Relaxed structures: HfMoC

In HfMoC, every Mo atom was replaced by Ta or W. Each began in the structure of HfMoC, and the atoms and the lattice relaxed within its symmetry.

HfTaC (P3m1), relaxed in LDA (GPAW):
{"group": "P3m1", "cell": {"a": 3.131, "c": 5.056}, "sites": [["C", "1a", 0, 0, 0.0091], ["Hf", "1c", "2/3", "1/3", 0.7455], ["Ta", "1b", "1/3", "2/3", 0.2453]]}

HfWC (P3m1), relaxed in LDA (GPAW):
{"group": "P3m1", "cell": {"a": 3.074, "c": 4.95}, "sites": [["C", "1a", 0, 0, 0.0123], ["Hf", "1c", "2/3", "1/3", 0.7411], ["W", "1b", "1/3", "2/3", 0.2467]]}

HfTaC (P3m1), held on the lattice of HfMoC, relaxed in PBEsol (our DFT code):
{"group": "P3m1", "cell": {"a": 3.105, "c": 4.96}, "sites": [["C", "1a", 0, 0, 0.008], ["Hf", "1c", "2/3", "1/3", 0.7419], ["Ta", "1b", "1/3", "2/3", 0.2501]]}

HfTaC (P3m1), held on the lattice of HfMoC, relaxed in LDA (GPAW):
{"group": "P3m1", "cell": {"a": 3.086, "c": 4.917}, "sites": [["C", "1a", 0, 0, 0.0086], ["Hf", "1c", "2/3", "1/3", 0.7415], ["Ta", "1b", "1/3", "2/3", 0.2499]]}

HfTaC (P3m1), held on the lattice of HfMoC, relaxed in r2SCAN (our DFT code):
{"group": "P3m1", "cell": {"a": 3.125, "c": 4.998}, "sites": [["C", "1a", 0, 0, 0.0086], ["Hf", "1c", "2/3", "1/3", 0.7413], ["Ta", "1b", "1/3", "2/3", 0.25]]}
